Relaxed structures: GeSi2N4

A uniaxial stress strained GeSi2N4 along [001]. Positive strain is tensile. Indices refer to the conventional cell of the ordered crystal (Pm). On the hexagonal axes of the simpler crystal in which Si and Ge aren't told apart, [001] is of the type <11-20>. The atoms and the rest of the lattice relaxed, so that the only stress is the imposed one.

GeSi2N4 (Pm), -1% uniaxial strain along [001], relaxed in PBE (GPAW):
{"group": "Pm", "cell": {"a": 7.764, "b": 2.999, "c": 7.818, "beta": 119.26}, "sites": [["Ge", "1b", 0.1729, 0.5, 0.4045], ["Ge", "1b", 0.229, 0.5, 0.8308], ["N", "1a", 0.0176, 0, 0.3159], ["N", "1a", 0.2963, 0, 0.9844], ["N", "1a", 0.6679, 0, 0.3314], ["N", "1a", 0.6751, 0, 0.7043], ["N", "1b", 0.3438, 0.5, 0.6723], ["N", "1b", 0.3481, 0.5, 0.3073], ["N", "1b", 0.6962, 0.5, 0.0284], ["N", "1b", 0.9575, 0.5, 0.6554], ["Si", "1a", 0.4136, 0, 0.2385], ["Si", "1a", 0.762, 0, 0.1688], ["Si", "1a", 0.8203, 0, 0.5871], ["Si", "1b", 0.5998, 0.5, 0.771]]}

GeSi2N4 (Pm), -2% uniaxial strain along [001], relaxed in PBE (GPAW):
{"group": "Pm", "cell": {"a": 7.686, "b": 3.003, "c": 7.823, "beta": 118.89}, "sites": [["Ge", "1b", 0.1733, 0.5, 0.408], ["Ge", "1b", 0.228, 0.5, 0.832], ["N", "1a", 0.0186, 0, 0.3175], ["N", "1a", 0.293, 0, 0.9847], ["N", "1a", 0.667, 0, 0.3298], ["N", "1a", 0.6765, 0, 0.7046], ["N", "1b", 0.3446, 0.5, 0.6741], ["N", "1b", 0.3478, 0.5, 0.308], ["N", "1b", 0.698, 0.5, 0.0282], ["N", "1b", 0.9572, 0.5, 0.6516], ["Si", "1a", 0.4116, 0, 0.2379], ["Si", "1a", 0.7627, 0, 0.1679], ["Si", "1a", 0.8198, 0, 0.5839], ["Si", "1b", 0.6019, 0.5, 0.7719]]}

GeSi2N4 (Pm), -3% uniaxial strain along [001], relaxed in PBE (GPAW):
{"group": "Pm", "cell": {"a": 7.607, "b": 3.006, "c": 7.829, "beta": 118.52}, "sites": [["Ge", "1b", 0.1737, 0.5, 0.4115], ["Ge", "1b", 0.2268, 0.5, 0.8331], ["N", "1a", 0.0197, 0, 0.3191], ["N", "1a", 0.2894, 0, 0.9849], ["N", "1a", 0.6661, 0, 0.328], ["N", "1a", 0.6781, 0, 0.7049], ["N", "1b", 0.3455, 0.5, 0.6761], ["N", "1b", 0.3474, 0.5, 0.3086], ["N", "1b", 0.7, 0.5, 0.028], ["N", "1b", 0.9568, 0.5, 0.6477], ["Si", "1a", 0.4093, 0, 0.2373], ["Si", "1a", 0.7636, 0, 0.1671], ["Si", "1a", 0.8193, 0, 0.5806], ["Si", "1b", 0.6041, 0.5, 0.7729]]}

GeSi2N4 (Pm), -3% uniaxial strain along [001], other dimensions held, relaxed in PBE (GPAW):
{"group": "Pm", "cell": {"a": 7.607, "b": 2.995, "c": 7.753, "beta": 118.85}, "sites": [["Ge", "1b", 0.1716, 0.5, 0.4087], ["Ge", "1b", 0.2288, 0.5, 0.8342], ["N", "1a", 0.0179, 0, 0.315], ["N", "1a", 0.2902, 0, 0.9863], ["N", "1a", 0.667, 0, 0.329], ["N", "1a", 0.6783, 0, 0.7046], ["N", "1b", 0.3448, 0.5, 0.6749], ["N", "1b", 0.3497, 0.5, 0.3117], ["N", "1b", 0.6968, 0.5, 0.0268], ["N", "1b", 0.9583, 0.5, 0.6494], ["Si", "1a", 0.4113, 0, 0.2402], ["Si", "1a", 0.7613, 0, 0.1656], ["Si", "1a", 0.8214, 0, 0.5829], ["Si", "1b", 0.6026, 0.5, 0.7705]]}
